Relaxed structures: Mg3Zn3Al4N8

A uniaxial stress strained Mg3Zn3Al4N8 along [010]. Positive strain is tensile. Indices refer to the conventional cell of the ordered crystal (C2). The atoms and the rest of the lattice relaxed, so that the only stress is the imposed one.

Mg3Zn3Al4N8 (C2), -3% uniaxial strain along [010], relaxed in r2SCAN (VASP):
{"group": "C2", "cell": {"a": 10.89, "b": 6.577, "c": 5.587, "beta": 92.4}, "sites": [["Al", "4c", 0.1816, 0.6233, 0.3517], ["Al", "4c", 0.1902, 0.3787, 0.8551], ["Mg", "2b", 0, 0.3754, 0.5], ["Mg", "4c", 0.0854, 0.8893, 0.7915], ["N", "4c", 0.1291, 0.8524, 0.163], ["N", "4c", 0.1309, 0.5996, 0.6665], ["N", "4c", 0.1323, 0.4015, 0.1643], ["N", "4c", 0.1441, 0.158, 0.6597], ["Zn", "2a", 0, 0.5609, 0], ["Zn", "4c", 0.1509, 0.1291, 0.2973]]}

Mg3Zn3Al4N8 (C2), -3% uniaxial strain along [010], relaxed in PBEsol (VASP):
{"group": "C2", "cell": {"a": 10.906, "b": 6.575, "c": 5.597, "beta": 92.56}, "sites": [["Al", "4c", 0.1811, 0.6238, 0.353], ["Al", "4c", 0.1905, 0.3786, 0.8563], ["Mg", "2b", 0, 0.3738, 0.5], ["Mg", "4c", 0.0842, 0.8899, 0.7909], ["N", "4c", 0.1287, 0.8532, 0.1631], ["N", "4c", 0.1303, 0.6002, 0.6679], ["N", "4c", 0.1321, 0.4008, 0.1652], ["N", "4c", 0.1441, 0.1581, 0.6583], ["Zn", "2a", 0, 0.5587, 0], ["Zn", "4c", 0.1516, 0.1292, 0.2971]]}

Mg3Zn3Al4N8 (C2), -1.5% uniaxial strain along [010], relaxed in r2SCAN (VASP):
{"group": "C2", "cell": {"a": 10.82, "b": 6.679, "c": 5.547, "beta": 91.93}, "sites": [["Al", "4c", 0.1814, 0.6236, 0.3523], ["Al", "4c", 0.1903, 0.378, 0.8553], ["Mg", "2b", 0, 0.3751, 0.5], ["Mg", "4c", 0.0858, 0.8887, 0.7909], ["N", "4c", 0.1285, 0.8527, 0.1667], ["N", "4c", 0.1309, 0.5986, 0.6703], ["N", "4c", 0.1323, 0.4019, 0.1678], ["N", "4c", 0.1435, 0.1585, 0.6623], ["Zn", "2a", 0, 0.5614, 0], ["Zn", "4c", 0.1502, 0.1297, 0.2954]]}

Mg3Zn3Al4N8 (C2), -1.5% uniaxial strain along [010], relaxed in PBEsol (VASP):
{"group": "C2", "cell": {"a": 10.836, "b": 6.677, "c": 5.556, "beta": 92.05}, "sites": [["Al", "4c", 0.1806, 0.6242, 0.3534], ["Al", "4c", 0.1905, 0.3777, 0.8567], ["Mg", "2b", 0, 0.373, 0.5], ["Mg", "4c", 0.0847, 0.8895, 0.7905], ["N", "4c", 0.1281, 0.8538, 0.1668], ["N", "4c", 0.1301, 0.5993, 0.672], ["N", "4c", 0.1319, 0.401, 0.169], ["N", "4c", 0.1437, 0.1586, 0.661], ["Zn", "2a", 0, 0.5596, 0], ["Zn", "4c", 0.1515, 0.1296, 0.2956]]}

Mg3Zn3Al4N8 (C2), +1.5% uniaxial strain along [010], relaxed in r2SCAN (VASP):
{"group": "C2", "cell": {"a": 10.687, "b": 6.882, "c": 5.472, "beta": 90.98}, "sites": [["Al", "4c", 0.1804, 0.6242, 0.3524], ["Al", "4c", 0.1908, 0.3768, 0.8555], ["Mg", "2b", 0, 0.3733, 0.5], ["Mg", "4c", 0.0864, 0.8882, 0.7899], ["N", "4c", 0.1271, 0.8539, 0.1744], ["N", "4c", 0.1309, 0.5967, 0.6775], ["N", "4c", 0.1328, 0.4024, 0.1743], ["N", "4c", 0.1425, 0.1598, 0.6679], ["Zn", "2a", 0, 0.5612, 0], ["Zn", "4c", 0.1508, 0.1307, 0.2935]]}

Mg3Zn3Al4N8 (C2), +1.5% uniaxial strain along [010], relaxed in PBEsol (VASP):
{"group": "C2", "cell": {"a": 10.701, "b": 6.88, "c": 5.478, "beta": 91.09}, "sites": [["Al", "4c", 0.1795, 0.6247, 0.3536], ["Al", "4c", 0.1908, 0.3765, 0.8568], ["Mg", "2b", 0, 0.3713, 0.5], ["Mg", "4c", 0.0859, 0.8889, 0.7894], ["N", "4c", 0.1269, 0.855, 0.1745], ["N", "4c", 0.13, 0.5975, 0.6795], ["N", "4c", 0.1322, 0.4013, 0.1756], ["N", "4c", 0.1428, 0.1597, 0.6666], ["Zn", "2a", 0, 0.5606, 0], ["Zn", "4c", 0.1514, 0.1303, 0.2936]]}

Mg3Zn3Al4N8 (C2), +3% uniaxial strain along [010], relaxed in r2SCAN (VASP):
{"group": "C2", "cell": {"a": 10.621, "b": 6.984, "c": 5.437, "beta": 90.54}, "sites": [["Al", "4c", 0.18, 0.6244, 0.3524], ["Al", "4c", 0.1911, 0.3764, 0.8554], ["Mg", "2b", 0, 0.3728, 0.5], ["Mg", "4c", 0.087, 0.8879, 0.7893], ["N", "4c", 0.1264, 0.8544, 0.1783], ["N", "4c", 0.131, 0.5958, 0.6808], ["N", "4c", 0.1333, 0.4026, 0.1772], ["N", "4c", 0.142, 0.1605, 0.6708], ["Zn", "2a", 0, 0.5613, 0], ["Zn", "4c", 0.1507, 0.131, 0.2932]]}

Mg3Zn3Al4N8 (C2), +3% uniaxial strain along [010], relaxed in PBEsol (VASP):
{"group": "C2", "cell": {"a": 10.633, "b": 6.982, "c": 5.442, "beta": 90.64}, "sites": [["Al", "4c", 0.179, 0.6249, 0.3535], ["Al", "4c", 0.191, 0.3761, 0.8566], ["Mg", "2b", 0, 0.3704, 0.5], ["Mg", "4c", 0.0867, 0.8887, 0.7888], ["N", "4c", 0.1261, 0.8555, 0.1785], ["N", "4c", 0.1301, 0.5967, 0.6829], ["N", "4c", 0.1327, 0.4015, 0.1785], ["N", "4c", 0.1423, 0.1603, 0.6693], ["Zn", "2a", 0, 0.5611, 0], ["Zn", "4c", 0.1513, 0.1306, 0.2927]]}

Mg3Zn3Al4N8 (C2), +3% uniaxial strain along [010], other dimensions held, relaxed in r2SCAN (VASP):
{"group": "C2", "cell": {"a": 10.753, "b": 6.984, "c": 5.509, "beta": 91.44}, "sites": [["Al", "4c", 0.1807, 0.6243, 0.3511], ["Al", "4c", 0.1914, 0.3774, 0.8533], ["Mg", "2b", 0, 0.3741, 0.5], ["Mg", "4c", 0.0872, 0.8873, 0.7907], ["N", "4c", 0.1276, 0.8545, 0.1753], ["N", "4c", 0.1316, 0.5955, 0.6756], ["N", "4c", 0.1342, 0.4032, 0.1723], ["N", "4c", 0.1428, 0.1604, 0.668], ["Zn", "2a", 0, 0.5577, 0], ["Zn", "4c", 0.1505, 0.1316, 0.2937]]}

Mg3Zn3Al4N8 (C2), +3% uniaxial strain along [010], other dimensions held, relaxed in PBEsol (VASP):
{"group": "C2", "cell": {"a": 10.768, "b": 6.982, "c": 5.516, "beta": 91.55}, "sites": [["Al", "4c", 0.1796, 0.6249, 0.352], ["Al", "4c", 0.1915, 0.3771, 0.8545], ["Mg", "2b", 0, 0.3715, 0.5], ["Mg", "4c", 0.0866, 0.8881, 0.7904], ["N", "4c", 0.1273, 0.8559, 0.1758], ["N", "4c", 0.1306, 0.5963, 0.6775], ["N", "4c", 0.1337, 0.4021, 0.1736], ["N", "4c", 0.1431, 0.1602, 0.6667], ["Zn", "2a", 0, 0.5561, 0], ["Zn", "4c", 0.1517, 0.1316, 0.2941]]}
